Relaxed structures: InGa2N2As

Biaxial strain was applied to InGa2N2As in the (10-10) plane. Positive strain is tensile. Indices refer to the conventional cell of the ordered crystal (P3m1). The atoms and the rest of the lattice relaxed, so that the only stress is the imposed one.

InGa2N2As (P3m1), relaxed in HISS:
{"group": "P3m1", "cell": {"a": 3.54, "c": 8.762}, "sites": [["As", "1b", "1/3", "2/3", 0.9249], ["Ga", "1a", 0, 0, 0.0482], ["Ga", "1c", "2/3", "1/3", 0.3305], ["In", "1b", "1/3", "2/3", 0.6293], ["N", "1a", 0, 0, 0.2684], ["N", "1c", "2/3", "1/3", 0.5487]]}

InGa2N2As (P3m1), relaxed in HSE06:
{"group": "P3m1", "cell": {"a": 3.563, "c": 8.847}, "sites": [["As", "1b", "1/3", "2/3", 0.9243], ["Ga", "1a", 0, 0, 0.0498], ["Ga", "1c", "2/3", "1/3", 0.3303], ["In", "1b", "1/3", "2/3", 0.6282], ["N", "1a", 0, 0, 0.2689], ["N", "1c", "2/3", "1/3", 0.5484]]}

InGa2N2As (P3m1), +1.2% biaxial strain in the (10-10) plane, relaxed in r2SCAN:
{"group": "Cm", "cell": {"a": 6.123, "b": 3.61, "c": 8.953, "beta": 90.46}, "sites": [["As", "2a", 0.1659, 0.5, 0.0745], ["Ga", "2a", 0.0014, 0, 0.9497], ["Ga", "2a", 0.3321, 0, 0.6694], ["In", "2a", 0.1678, 0.5, 0.3714], ["N", "2a", 0.0001, 0, 0.732], ["N", "2a", 0.3327, 0, 0.4529]]}

InGa2N2As (P3m1), +1.2% biaxial strain in the (10-10) plane, relaxed in PBEsol:
{"group": "Cm", "cell": {"a": 6.088, "b": 3.595, "c": 8.977, "beta": 90.54}, "sites": [["As", "2a", 0.3344, 0, 0.9237], ["Ga", "2a", 0.1676, 0.5, 0.3304], ["Ga", "2a", 0.4982, 0.5, 0.0523], ["In", "2a", 0.3323, 0, 0.6277], ["N", "2a", 0.0001, 0, 0.2688], ["N", "2a", 0.1675, 0.5, 0.5469]]}

InGa2N2As (P3m1), +1.2% biaxial strain in the (10-10) plane, relaxed in HISS:
{"group": "Cm", "cell": {"a": 6.073, "b": 3.583, "c": 8.866, "beta": 90.48}, "sites": [["As", "2a", 0.1657, 0.5, 0.075], ["Ga", "2a", 0.0017, 0, 0.9511], ["Ga", "2a", 0.3319, 0, 0.6689], ["In", "2a", 0.1678, 0.5, 0.3705], ["N", "2a", 0.0002, 0, 0.7324], ["N", "2a", 0.3327, 0, 0.4521]]}

InGa2N2As (P3m1), +1.2% biaxial strain in the (10-10) plane, relaxed in HSE06:
{"group": "Cm", "cell": {"a": 6.106, "b": 3.606, "c": 8.953, "beta": 90.53}, "sites": [["As", "2a", 0.1655, 0.5, 0.0756], ["Ga", "2a", 0.0021, 0, 0.9493], ["Ga", "2a", 0.3321, 0, 0.6691], ["In", "2a", 0.1676, 0.5, 0.3717], ["N", "2a", 0.0002, 0, 0.7318], ["N", "2a", 0.3325, 0, 0.4525]]}

InGa2N2As (P3m1), +2.4% biaxial strain in the (10-10) plane, relaxed in r2SCAN:
{"group": "Cm", "cell": {"a": 6.064, "b": 3.653, "c": 9.06, "beta": 90.94}, "sites": [["As", "2a", 0.3353, 0, 0.9257], ["Ga", "2a", 0.169, 0.5, 0.3311], ["Ga", "2a", 0.4967, 0.5, 0.0514], ["In", "2a", 0.3312, 0, 0.6282], ["N", "2a", 0.1681, 0.5, 0.5463], ["N", "2a", 0.4997, 0.5, 0.2674]]}

InGa2N2As (P3m1), +2.4% biaxial strain in the (10-10) plane, relaxed in PBEsol:
{"group": "Cm", "cell": {"a": 6.03, "b": 3.637, "c": 9.084, "beta": 91.06}, "sites": [["As", "2a", 0.1648, 0.5, 0.0759], ["Ga", "2a", 0.0036, 0, 0.9468], ["Ga", "2a", 0.3315, 0, 0.669], ["In", "2a", 0.1686, 0.5, 0.3726], ["N", "2a", 0.3315, 0, 0.4539], ["N", "2a", 0.4999, 0.5, 0.7318]]}

InGa2N2As (P3m1), +2.4% biaxial strain in the (10-10) plane, relaxed in HISS:
{"group": "Cm", "cell": {"a": 6.017, "b": 3.625, "c": 8.972, "beta": 90.97}, "sites": [["As", "2a", 0.1647, 0.5, 0.0749], ["Ga", "2a", 0.0036, 0, 0.9498], ["Ga", "2a", 0.3307, 0, 0.6684], ["In", "2a", 0.1686, 0.5, 0.371], ["N", "2a", 0.0005, 0, 0.7329], ["N", "2a", 0.3319, 0, 0.4529]]}

InGa2N2As (P3m1), +2.4% biaxial strain in the (10-10) plane, relaxed in HSE06:
{"group": "Cm", "cell": {"a": 6.058, "b": 3.649, "c": 9.06, "beta": 90.95}, "sites": [["As", "2a", 0.1647, 0.5, 0.0752], ["Ga", "2a", 0.0035, 0, 0.9488], ["Ga", "2a", 0.331, 0, 0.6686], ["In", "2a", 0.1686, 0.5, 0.3717], ["N", "2a", 0.0004, 0, 0.7325], ["N", "2a", 0.3319, 0, 0.4532]]}

InGa2N2As (P3m1), +3.6% biaxial strain in the (10-10) plane, relaxed in r2SCAN:
{"group": "Cm", "cell": {"a": 6.009, "b": 3.696, "c": 9.167, "beta": 91.39}, "sites": [["As", "2a", 0.1635, 0.5, 0.0739], ["Ga", "2a", 0.0052, 0, 0.9474], ["Ga", "2a", 0.33, 0, 0.6685], ["In", "2a", 0.1697, 0.5, 0.3725], ["N", "2a", 0.0006, 0, 0.7331], ["N", "2a", 0.331, 0, 0.4546]]}

InGa2N2As (P3m1), +3.6% biaxial strain in the (10-10) plane, relaxed in PBEsol:
{"group": "Cm", "cell": {"a": 5.972, "b": 3.68, "c": 9.191, "beta": 91.55}, "sites": [["As", "2a", 0.1635, 0.5, 0.0754], ["Ga", "2a", 0.0055, 0, 0.9456], ["Ga", "2a", 0.3307, 0, 0.6686], ["In", "2a", 0.1696, 0.5, 0.3733], ["N", "2a", 0.3307, 0, 0.4548], ["N", "2a", 0.5, 0.5, 0.7323]]}

InGa2N2As (P3m1), +3.6% biaxial strain in the (10-10) plane, relaxed in HISS:
{"group": "Cm", "cell": {"a": 5.97, "b": 3.668, "c": 9.077, "beta": 91.36}, "sites": [["As", "2a", 0.1639, 0.5, 0.0744], ["Ga", "2a", 0.005, 0, 0.949], ["Ga", "2a", 0.3296, 0, 0.6679], ["In", "2a", 0.1695, 0.5, 0.3715], ["N", "2a", 0.0008, 0, 0.7335], ["N", "2a", 0.3312, 0, 0.4536]]}

InGa2N2As (P3m1), +3.6% biaxial strain in the (10-10) plane, relaxed in HSE06:
{"group": "Cm", "cell": {"a": 6.013, "b": 3.691, "c": 9.166, "beta": 91.33}, "sites": [["As", "2a", 0.336, 0, 0.9254], ["Ga", "2a", 0.1701, 0.5, 0.3319], ["Ga", "2a", 0.4952, 0.5, 0.0519], ["In", "2a", 0.3305, 0, 0.6281], ["N", "2a", 0.1688, 0.5, 0.546], ["N", "2a", 0.4993, 0.5, 0.2668]]}

InGa2N2As (P3m1), +3.6% biaxial strain in the (10-10) plane, other dimensions held, relaxed in r2SCAN:
{"group": "Cm", "cell": {"a": 6.179, "b": 3.696, "c": 9.166, "beta": 90.0}, "sites": [["As", "2a", 0.1627, 0.5, 0.9273], ["Ga", "2a", 0.0017, 0, 0.0515], ["Ga", "2a", 0.3303, 0, 0.3316], ["In", "2a", 0.1704, 0.5, 0.627], ["N", "2a", 0.0014, 0, 0.2666], ["N", "2a", 0.3335, 0, 0.546]]}

InGa2N2As (P3m1), +3.6% biaxial strain in the (10-10) plane, other dimensions held, relaxed in PBEsol:
{"group": "Cm", "cell": {"a": 6.152, "b": 3.68, "c": 9.19, "beta": 90.0}, "sites": [["As", "2a", 0.3379, 0, 0.0741], ["Ga", "2a", 0.1689, 0.5, 0.6686], ["Ga", "2a", 0.4984, 0.5, 0.9467], ["In", "2a", 0.3293, 0, 0.3739], ["N", "2a", 0.1663, 0.5, 0.4541], ["N", "2a", 0.4991, 0.5, 0.7326]]}

InGa2N2As (P3m1), +3.6% biaxial strain in the (10-10) plane, other dimensions held, relaxed in HISS:
{"group": "Cm", "cell": {"a": 6.132, "b": 3.668, "c": 9.077, "beta": 90.0}, "sites": [["As", "2a", 0.1625, 0.5, 0.9267], ["Ga", "2a", 0.0023, 0, 0.0501], ["Ga", "2a", 0.33, 0, 0.3321], ["In", "2a", 0.1701, 0.5, 0.628], ["N", "2a", 0.0017, 0, 0.2663], ["N", "2a", 0.3334, 0, 0.5469]]}

InGa2N2As (P3m1), +3.6% biaxial strain in the (10-10) plane, other dimensions held, relaxed in HSE06:
{"group": "Cm", "cell": {"a": 6.171, "b": 3.691, "c": 9.166, "beta": 90.0}, "sites": [["As", "2a", 0.1625, 0.5, 0.9264], ["Ga", "2a", 0.002, 0, 0.0513], ["Ga", "2a", 0.3303, 0, 0.3318], ["In", "2a", 0.1702, 0.5, 0.6272], ["N", "2a", 0.0014, 0, 0.2667], ["N", "2a", 0.3335, 0, 0.5465]]}
